Relaxed structures: HfCo

Hydrostatic pressure was applied to HfCo. The atoms and the lattice relaxed at each pressure.

HfCo (Pm-3m), spin-polarized, not the ground state, relaxed in MS2 (GPAW):
{"group": "Pm-3m", "cell": {"a": 3.145}, "sites": [["Co", "1b", 0.5, 0.5, 0.5], ["Hf", "1a", 0, 0, 0]]}

HfCo (Pm-3m), at 4 GPa, spin-polarized, not the ground state, relaxed in PBEsol (VASP):
{"group": "Pm-3m", "cell": {"a": 3.088}, "sites": [["Co", "1b", 0.5, 0.5, 0.5], ["Hf", "1a", 0, 0, 0]]}

HfCo (Pm-3m), at 4 GPa, spin-polarized, not the ground state, relaxed in MS2 (GPAW):
{"group": "Pm-3m", "cell": {"a": 3.121}, "sites": [["Co", "1b", 0.5, 0.5, 0.5], ["Hf", "1a", 0, 0, 0]]}

HfCo (Pm-3m), at 12 GPa, spin-polarized, not the ground state, relaxed in PBEsol (VASP):
{"group": "Pm-3m", "cell": {"a": 3.042}, "sites": [["Co", "1b", 0.5, 0.5, 0.5], ["Hf", "1a", 0, 0, 0]]}

HfCo (Pm-3m), at 12 GPa, spin-polarized, not the ground state, relaxed in MS2 (GPAW) (doubtful):
{"group": "Pm-3m", "cell": {"a": 3.078}, "sites": [["Co", "1b", 0.5, 0.5, 0.5], ["Hf", "1a", 0, 0, 0]]}
